Relaxed structures: Pt5CdAs

In Pt5CdAs, one As atom in 4 was replaced by Si, P or Pb. All runs used one cell of 28 atoms, in which the atoms and the lattice relaxed.

Si substituting for As in Pt5CdAs (P4/mmm), 1 in 4, relaxed in PBE (VASP):
{"group": "I4/mmm", "cell": {"a": 8.017, "c": 14.523}, "sites": [["As", "2b", 0, 0, 0.5], ["As", "4c", 0, 0.5, 0], ["Cd", "8f", 0.25, 0.25, 0.25], ["Pt", "4d", 0, 0.5, 0.25], ["Pt", "4e", 0, 0, 0.2488], ["Pt", "16n", 0, 0.2464, 0.1031], ["Pt", "16n", 0, 0.2503, 0.3929], ["Si", "2a", 0, 0, 0]]}

P substituting for As in Pt5CdAs (P4/mmm), 1 in 4, relaxed in PBE (VASP):
{"group": "I4/mmm", "cell": {"a": 8.024, "c": 14.456}, "sites": [["As", "2b", 0, 0, 0.5], ["As", "4c", 0, 0.5, 0], ["Cd", "8f", 0.25, 0.25, 0.25], ["P", "2a", 0, 0, 0], ["Pt", "4d", 0, 0.5, 0.25], ["Pt", "4e", 0, 0, 0.2495], ["Pt", "16n", 0, 0.2452, 0.1027], ["Pt", "16n", 0, 0.2509, 0.3933]]}

Pb substituting for As in Pt5CdAs (P4/mmm), 1 in 4, relaxed in PBE (VASP):
{"group": "I4/mmm", "cell": {"a": 8.048, "c": 14.931}, "sites": [["As", "2b", 0, 0, 0.5], ["As", "4c", 0, 0.5, 0], ["Cd", "8f", 0.25, 0.25, 0.25], ["Pb", "2a", 0, 0, 0], ["Pt", "4d", 0, 0.5, 0.25], ["Pt", "4e", 0, 0, 0.2518], ["Pt", "16n", 0, 0.2483, 0.394], ["Pt", "16n", 0, 0.2589, 0.1155]]}
